Computed properties of NbTiMo2 (F-43m)

NbTiMo2 was built from NbWMo2 (F-43m) by replacing W by Ti.

How was it computed?
r2SCAN: meta-GGA DFT (our DFT code), gave the structure
HSE06: hybrid DFT (our DFT code), relaxed for itself

Computing times, on virtual CPUs of a shared AMD EPYC server
Method | k-points | One run
r2SCAN (our DFT code) | 10×10×10 | 24 s on 1 CPU
LAK (VASP) | 10×10×10 | not given
mBEEF (VASP) | 10×10×10 | not given
HSE06 (our DFT code) | 8×8×8 | 32 s on 4 CPUs
One run is the wall time to compute the 4-atom cell from scratch, at fixed geometry with those k-points, plus any analysis of its bands, orbitals and charges, which differs between methods.

The plasma energy is the unscreened one, from the bands' slopes on the Fermi surface, which was sampled on a fine grid of its own, and not on the k-mesh. It is not the plasmon's energy, which is shifted by transitions between bands. Among metals that have been measured, Drude fits to optical data mostly come within 10% of such values for simple and noble metals. They are up to about 40% lower for transition metals and their compounds, and lower still for strongly correlated ones. The resistivity is only the part that phonons cause in a perfect, ordered crystal, by the Boltzmann equation with harmonic phonons and no thermal expansion. In tests, half of 74 compounds measured 1.1 to 2 times r2SCAN's value, or 1.2 to 2.1 times PBEsol's, in part from their defects. A quarter measured more, carbides often several times as much, and a few about a third less than was computed. HSE06 tends to make a metal's bands too wide and its moments too large, so a GGA is often nearer to measurement.

Where are the atoms?
data_NbTiMo2
_symmetry_space_group_name_H-M 'F-43m'
_symmetry_Int_Tables_number 216
_cell_length_a 6.374
_cell_length_b 6.374
_cell_length_c 6.374
_cell_angle_alpha 90
_cell_angle_beta 90
_cell_angle_gamma 90
loop_
_atom_site_label
_atom_site_fract_x
_atom_site_fract_y
_atom_site_fract_z
Nb1 0 0 0
Mo1 0 0 0.5
Mo2 0.25 0.25 0.75
Ti1 0.25 0.25 0.25

What does the calculation predict?
Formation energy (eV/atom): r2SCAN gives −0.058, HSE06 gives −0.024
Volume per atom (Å³): r2SCAN gives 16.19, HSE06 gives 15.99
Resistivity from phonons at 300 K (mean over directions), in μΩ cm: r2SCAN gives 13.37
Drude plasma energy (mean over directions), in eV: r2SCAN gives 7.55

It has no band gap in r2SCAN, and the states at the Fermi level are mainly Mo d, Ti d and Nb d. It has none in HSE06 either.

What is known of its stability?
At 0 K, r2SCAN finds no imaginary vibration in a supercell of 256 atoms.